Orthorhombic FeCoB from first principles

The starting structure is that of Co2B (I4/mcm), with 1/2 of the Co replaced by Fe in one ordered arrangement.

The geometry is from PBE (VASP, 520 eV cutoff) under symmetry constraints. Values from the machine-learned potential PET-OMat-S and LAK (VASP) follow a separate relaxation.

Computing times, on virtual CPUs of a shared server
Method | k-points | Work | Runs | Total CPU time
PBE (VASP) | 5×9×9 | 6 cells of 12 atoms, relaxed | 23 | 7.3 h
LAK (VASP) | 5×9×9 | 2 cells of 12 atoms, relaxed | 14 | 27 h
PET-OMat-S | n/a | 6 cells of 12 atoms, relaxed, some with phonons and elastic constants | 92 | 0.5 min
This crystal was computed as one of a series. A total includes any relaxation, mostly from another method's geometry, and further runs for band edges, spin states, other properties or references, whose cells and meshes can differ.

The density of states is a broadened average over interpolated bands, and can be 20% or more from the value at the Fermi level itself. Bulk FeCoB was computed with parallel spins. At its relaxed geometry under PBE, one antiparallel start ends about 75 meV per magnetic atom higher, and no other order was tried. The k-mesh alone can make changes of about 3% in the density of states, so its trend here is hardly resolved.

The crystal is orthorhombic, Amm2 (No. 38), with a = 7.097 Å, b = 4.224 Å, c = 7.082 Å. Its sites are B 8f (0.250, 0.235, 0.500); Fe 4c (0.335, 0, 0.245), 2a (0, 0, 0.084), 2b (1/2, 0, 0.916); Co 2b (1/2, 0, 0.584), 2a (0, 0, 0.417), 4c (0.167, 0, 0.755).

Property | PBE | PET-OMat-S | LAK
Formation energy (eV/atom) | −0.280 | −0.285 | n/a
Spin moment per atom (μB) | 0.97 | n/a | 1.43
Volume per atom (Å³) | 8.85 | 8.87 | n/a
Bulk modulus (GPa) | n/a | 234 | n/a
Density of states within 0.4 eV of E_F (states/eV per atom) | 0.89 | n/a | 0.58

It has no band gap in PBE, and the states at the Fermi level are mainly Co d and Fe d.

At 0 K, PET-OMat-S finds no imaginary vibration in a supercell of 48 atoms.